Relaxed structures: Fe3Ni

Films of Fe3Ni with (0001) faces were cut to different thicknesses. Each has the bulk's composition, and bare surfaces. Indices refer to the conventional cell of the ordered crystal (R-3m). On the cubic axes of the simpler crystal in which Fe and Ni aren't told apart, (0001) is of the type {111}. The in-plane lattice was held at the bulk's, and all atoms relaxed.

Fe3Ni (R-3m), spin-polarized, relaxed in r2SCAN+rVV10:
{"group": "R-3m", "cell": {"a": 8.013, "c": 2.459}, "sites": [["Fe", "9d", 0, 0.5, 0.5], ["Ni", "3b", 0, 0, 0.5]]}

The (0001) surface of Fe3Ni (R-3m), 4.0 Å film, spin-polarized, relaxed in r2SCAN:
20
Lattice="8.0413 0 0 -4.0206 6.9639 0 0 0 16.2293" pbc="T T F"
Ni 4.021 2.321 6.519
Fe 0 2.212 6.603
Fe -2.105 5.858 6.603
Fe 2.105 5.858 6.603
Fe 4.021 0.042 7.346
Fe 2.047 3.461 7.346
Fe 5.994 3.461 7.346
Ni 0 0 7.383
Fe 2.01 1.161 8.115
Fe 6.031 1.161 8.115
Ni 0 4.643 8.115
Fe 4.021 4.643 8.115
Ni 4.021 2.321 8.846
Fe 0 2.279 8.883
Fe -2.047 5.824 8.883
Fe 2.047 5.824 8.883
Fe 4.021 0.109 9.627
Fe 2.105 3.427 9.627
Fe 5.936 3.427 9.627
Ni 0 0 9.71

The (0001) surface of Fe3Ni (R-3m), 4.0 Å film, spin-polarized, relaxed in PBEsol:
20
Lattice="7.9386 0 0 -3.9693 6.875 0 0 0 16.2293" pbc="T T F"
Fe 0 2.245 6.622
Ni 3.969 2.292 6.558
Fe -2.025 5.753 6.622
Fe 2.025 5.753 6.622
Ni 0 0 7.344
Fe 3.969 0.033 7.353
Fe 2.014 3.421 7.353
Fe 5.925 3.421 7.353
Fe 1.985 1.146 8.115
Fe 5.954 1.146 8.115
Ni 0 4.583 8.115
Fe 3.969 4.583 8.115
Fe 0 2.258 8.877
Ni 3.969 2.292 8.885
Fe -2.014 5.746 8.877
Fe 2.014 5.746 8.877
Fe 3.969 0.047 9.608
Fe 2.025 3.414 9.608
Fe 5.913 3.414 9.608
Ni 0 0 9.672

The (0001) surface of Fe3Ni (R-3m), 4.0 Å film, spin-polarized, relaxed in r2SCAN+rVV10:
20
Lattice="8.0133 0 0 -4.0067 6.9398 0 0 0 16.2293" pbc="T T F"
Ni 4.007 2.313 6.518
Fe 0 2.207 6.601
Fe -2.096 5.836 6.601
Fe 2.096 5.836 6.601
Fe 4.007 0.042 7.347
Fe 2.039 3.449 7.347
Fe 5.974 3.449 7.347
Ni 0 0 7.386
Fe 2.003 1.157 8.115
Fe 6.01 1.157 8.115
Ni 0 4.627 8.115
Fe 4.007 4.627 8.115
Ni 4.007 2.313 8.844
Fe 0 2.272 8.882
Fe -2.039 5.804 8.882
Fe 2.039 5.804 8.882
Fe 4.007 0.107 9.628
Fe 2.096 3.417 9.628
Fe 5.918 3.417 9.628
Ni 0 0 9.711

The (0001) surface of Fe3Ni (R-3m), 4.8 Å film, spin-polarized, relaxed in r2SCAN:
24
Lattice="8.0413 0 0 -4.0206 6.9639 0 0 0 17.0367" pbc="T T F"
Fe 0 2.209 6.613
Fe -2.108 5.86 6.613
Fe 2.108 5.86 6.613
Ni 4.021 2.321 6.803
Fe 4.021 0.015 7.31
Fe 2.023 3.474 7.31
Fe 6.018 3.474 7.31
Ni 0 0 7.361
Ni 0 4.643 7.856
Fe 2.026 1.17 8.052
Fe 6.015 1.17 8.052
Fe 4.021 4.625 8.052
Fe 0 2.339 8.984
Fe -1.995 5.794 8.984
Fe 1.995 5.794 8.984
Ni 4.021 2.321 9.18
Ni 0 0 9.675
Fe -1.997 3.49 9.727
Fe 1.997 3.49 9.727
Fe 0 6.949 9.727
Ni 0 4.643 10.234
Fe 1.913 1.104 10.423
Fe 6.129 1.104 10.423
Fe 4.021 4.755 10.423

The (0001) surface of Fe3Ni (R-3m), 4.8 Å film, spin-polarized, relaxed in PBEsol:
24
Lattice="7.9386 0 0 -3.9693 6.875 0 0 0 17.0367" pbc="T T F"
Fe 0 2.218 6.688
Fe -2.049 5.766 6.688
Fe 2.049 5.766 6.688
Ni 3.969 2.292 6.801
Ni 0 0 7.35
Fe 3.969 0.01 7.349
Fe 1.993 3.432 7.349
Fe 5.945 3.432 7.349
Ni 0 4.583 7.85
Fe 2 1.155 8.029
Fe 5.939 1.155 8.029
Fe 3.969 4.566 8.029
Fe 0 2.309 9.008
Fe -1.969 5.72 9.008
Fe 1.969 5.72 9.008
Ni 3.969 2.292 9.187
Ni 0 0 9.687
Fe -1.976 3.443 9.688
Fe 1.976 3.443 9.688
Fe 0 6.865 9.688
Ni 0 4.583 10.236
Fe 1.921 1.109 10.349
Fe 6.018 1.109 10.349
Fe 3.969 4.657 10.349

The (0001) surface of Fe3Ni (R-3m), 4.8 Å film, spin-polarized, relaxed in r2SCAN+rVV10:
24
Lattice="8.0133 0 0 -4.0067 6.9398 0 0 0 17.0367" pbc="T T F"
Fe 0 2.2 6.608
Fe -2.101 5.84 6.608
Fe 2.102 5.84 6.608
Ni 4.007 2.313 6.799
Fe 4.007 0.015 7.31
Fe 2.016 3.463 7.31
Fe 5.997 3.463 7.31
Ni 0 0 7.364
Ni 0 4.627 7.862
Fe 2.02 1.166 8.055
Fe 5.993 1.166 8.055
Fe 4.007 4.607 8.055
Fe 0 2.332 8.982
Fe -1.987 5.774 8.982
Fe 1.987 5.774 8.982
Ni 4.007 2.313 9.174
Ni 0 0 9.672
Fe -1.991 3.477 9.727
Fe 1.991 3.477 9.727
Fe 0 6.925 9.727
Ni 0 4.627 10.238
Fe 1.905 1.1 10.428
Fe 6.108 1.1 10.428
Fe 4.007 4.74 10.428

The (0001) surface of Fe3Ni (R-3m), 5.7 Å film, spin-polarized, relaxed in r2SCAN:
28
Lattice="8.0413 0 0 -4.0206 6.9639 0 0 0 17.844" pbc="T T F"
Fe 0 2.162 6.585
Ni 4.021 2.321 6.606
Fe -2.148 5.883 6.585
Fe 2.148 5.883 6.585
Fe 4.021 0.028 7.278
Fe 2.034 3.468 7.278
Fe 6.007 3.468 7.278
Ni 0 0 7.583
Ni 0 4.643 7.801
Fe 2.039 1.177 8.022
Fe 6.002 1.177 8.022
Fe 4.021 4.609 8.022
Fe 0 2.321 8.922
Ni 4.021 2.321 8.922
Fe -2.01 5.803 8.922
Fe 2.01 5.803 8.922
Fe 4.021 0.033 9.822
Fe 2.039 3.465 9.822
Fe 6.002 3.465 9.822
Ni 0 0 10.043
Ni 0 4.643 10.261
Fe 2.034 1.175 10.566
Fe 6.007 1.175 10.566
Fe 4.021 4.615 10.566
Ni 4.021 2.321 11.238
Fe 0 2.481 11.259
Fe -1.872 5.724 11.259
Fe 1.872 5.724 11.259

The (0001) surface of Fe3Ni (R-3m), 5.7 Å film, spin-polarized, relaxed in PBEsol:
28
Lattice="7.9386 0 0 -3.9693 6.875 0 0 0 17.844" pbc="T T F"
Fe 0 2.2 6.634
Ni 3.969 2.292 6.6
Fe -2.064 5.775 6.634
Fe 2.064 5.775 6.634
Fe 3.969 0.04 7.354
Fe 2.02 3.417 7.354
Fe 5.919 3.417 7.354
Ni 0 4.583 7.628
Ni 0 0 7.705
Fe 2.01 1.161 8.055
Fe 5.928 1.161 8.055
Fe 3.969 4.554 8.055
Fe 0 2.292 8.922
Ni 3.969 2.292 8.922
Fe -1.985 5.729 8.922
Fe 1.985 5.729 8.922
Fe 3.969 0.03 9.789
Fe 2.01 3.423 9.789
Fe 5.928 3.423 9.789
Ni 0 4.583 10.139
Ni 0 0 10.216
Fe 2.02 1.166 10.49
Fe 5.919 1.166 10.49
Fe 3.969 4.543 10.49
Ni 3.969 2.292 11.244
Fe 0 2.384 11.21
Fe -1.905 5.683 11.21
Fe 1.905 5.683 11.21

The (0001) surface of Fe3Ni (R-3m), 5.7 Å film, spin-polarized, relaxed in r2SCAN+rVV10:
28
Lattice="8.0133 0 0 -4.0067 6.9398 0 0 0 17.844" pbc="T T F"
Fe 0 2.155 6.585
Ni 4.007 2.313 6.607
Fe -2.14 5.862 6.585
Fe 2.14 5.862 6.585
Fe 4.007 0.028 7.282
Fe 2.027 3.456 7.282
Fe 5.986 3.456 7.282
Ni 0 0 7.586
Ni 0 4.627 7.807
Fe 2.032 1.173 8.028
Fe 5.981 1.173 8.028
Fe 4.007 4.594 8.028
Fe 0 2.313 8.922
Ni 4.007 2.313 8.922
Fe -2.003 5.783 8.922
Fe 2.003 5.783 8.922
Fe 4.007 0.033 9.816
Fe 2.032 3.453 9.816
Fe 5.981 3.453 9.816
Ni 0 0 10.037
Ni 0 4.627 10.258
Fe 2.027 1.171 10.562
Fe 5.986 1.171 10.562
Fe 4.007 4.599 10.562
Ni 4.007 2.313 11.238
Fe 0 2.471 11.259
Fe -1.867 5.704 11.259
Fe 1.867 5.704 11.259

The (0001) surface of Fe3Ni (R-3m), 6.5 Å film, spin-polarized, relaxed in r2SCAN:
32
Lattice="8.0413 0 0 -4.0206 6.9639 0 0 0 18.6514" pbc="T T F"
Ni 4.021 2.321 6.548
Fe 0 2.212 6.578
Fe -2.105 5.858 6.578
Fe 2.105 5.858 6.578
Fe 4.021 0.034 7.261
Fe 2.04 3.465 7.261
Fe 6.002 3.465 7.261
Ni 0 0 7.387
Fe 2.02 1.166 7.976
Fe 6.021 1.166 7.976
Ni 0 4.643 8.03
Fe 4.021 4.631 7.976
Fe 0 2.312 8.892
Ni 4.021 2.321 8.874
Fe -2.018 5.808 8.892
Fe 2.018 5.808 8.892
Ni 0 0 9.777
Fe 4.021 0.009 9.759
Fe 2.018 3.477 9.759
Fe 6.023 3.477 9.759
Ni 0 4.643 10.621
Fe 2 1.155 10.676
Fe 6.041 1.155 10.676
Fe 4.021 4.654 10.676
Ni 4.021 2.321 11.264
Fe 0 2.287 11.39
Fe -2.04 5.82 11.39
Fe 2.04 5.82 11.39
Ni 0 0 12.103
Fe 4.021 0.109 12.074
Fe 2.105 3.427 12.074
Fe 5.937 3.427 12.074

The (0001) surface of Fe3Ni (R-3m), 6.5 Å film, spin-polarized, relaxed in PBEsol:
32
Lattice="7.9386 0 0 -3.9693 6.875 0 0 0 18.6514" pbc="T T F"
Fe 0 2.248 6.627
Ni 3.969 2.292 6.588
Fe -2.023 5.751 6.627
Fe 2.023 5.751 6.627
Fe 3.969 0.031 7.337
Fe 2.011 3.422 7.337
Fe 5.927 3.422 7.337
Ni 0 0 7.393
Fe 1.986 1.146 8.01
Fe 5.953 1.146 8.01
Fe 3.969 4.582 8.01
Ni 0 4.583 8.053
Fe 0 2.282 8.929
Ni 3.969 2.292 8.887
Fe -1.993 5.734 8.929
Fe 1.993 5.734 8.929
Fe 3.969 0.01 9.722
Fe 1.993 3.433 9.722
Fe 5.946 3.433 9.722
Ni 0 0 9.764
Fe 1.984 1.145 10.641
Fe 5.955 1.145 10.641
Ni 0 4.583 10.598
Fe 3.969 4.585 10.641
Fe 0 2.261 11.315
Ni 3.969 2.292 11.258
Fe -2.011 5.745 11.315
Fe 2.011 5.745 11.315
Fe 3.969 0.044 12.024
Fe 2.023 3.416 12.024
Fe 5.916 3.416 12.024
Ni 0 0 12.064

The (0001) surface of Fe3Ni (R-3m), 6.5 Å film, spin-polarized, relaxed in r2SCAN+rVV10:
32
Lattice="8.0133 0 0 -4.0067 6.9398 0 0 0 18.6514" pbc="T T F"
Fe 0 2.206 6.579
Ni 4.007 2.313 6.551
Fe -2.096 5.837 6.579
Fe 2.096 5.837 6.579
Fe 4.007 0.033 7.267
Fe 2.032 3.453 7.267
Fe 5.981 3.453 7.267
Ni 0 0 7.393
Fe 2.013 1.162 7.982
Fe 6.001 1.162 7.982
Ni 0 4.627 8.035
Fe 4.007 4.616 7.982
Fe 0 2.305 8.895
Ni 4.007 2.313 8.874
Fe -2.011 5.787 8.895
Fe 2.011 5.787 8.895
Ni 0 0 9.777
Fe 4.007 0.009 9.757
Fe 2.011 3.466 9.757
Fe 6.003 3.466 9.757
Ni 0 4.627 10.617
Fe 1.994 1.151 10.669
Fe 6.019 1.151 10.669
Fe 4.007 4.637 10.669
Ni 4.007 2.313 11.258
Fe 0 2.28 11.385
Fe -2.032 5.8 11.385
Fe 2.032 5.8 11.385
Ni 0 0 12.1
Fe 4.007 0.107 12.072
Fe 2.096 3.416 12.072
Fe 5.917 3.416 12.072
